AlW2Mo (P2/m)

AlW2Mo was built from TaW2Mo (P2/m; itself made from Mo by substitution) by replacing Ta by Al.

PBEsol: plane-wave DFT (VASP), gave the structure
PET-OMat-S: machine-learned potential, relaxed for itself

Computing times, on virtual CPUs of a shared server
Method | k-points | One run
PBEsol (VASP) | 13×8×7 | 80 s on 1 CPU
PET-OMat-S | n/a | under 1 s on 1 CPU
One run is the wall time to compute the 4-atom cell from scratch, at fixed geometry with those k-points, plus any analysis of its bands, orbitals and charges, which differs between methods.

The density of states is a broadened average over interpolated bands, and can be 20% or more from the value at the Fermi level itself. The Fermi velocity is from interpolated bands, which at times puts it 10 to 20% too low.

The crystal is monoclinic (P2/m). Its primitive cell in fractional coordinates:
a, b, c = 2.704, 4.425, 5.232 Å; α, β, γ = 90°, 101.46°, 90°
Mo 0 0 0
Al 0.5 0 0.5
W 0.7727 0.5 0.2517
W 0.2273 0.5 0.7483

Property | Method and value
Formation energy (eV/atom) | PBEsol gives 0.028, PET-OMat-S gives 0.015
Volume per atom (Å³) | PBEsol gives 15.34, PET-OMat-S gives 15.74
Bulk modulus (GPa) | PET-OMat-S gives 228
Density of states at E_F (states/eV per atom) | PBEsol gives 0.72
Highest phonon at Γ (cm⁻¹) | PBEsol gives 349, PET-OMat-S gives 331
Mean Fermi velocity (10⁵ m/s) | PBEsol gives 3.7

It has no band gap in PBEsol, and the states at the Fermi level are mainly W d and Mo d.

At 0 K, PBEsol finds no imaginary vibration at the zone centre. In PBEsol it is unstable against its elements.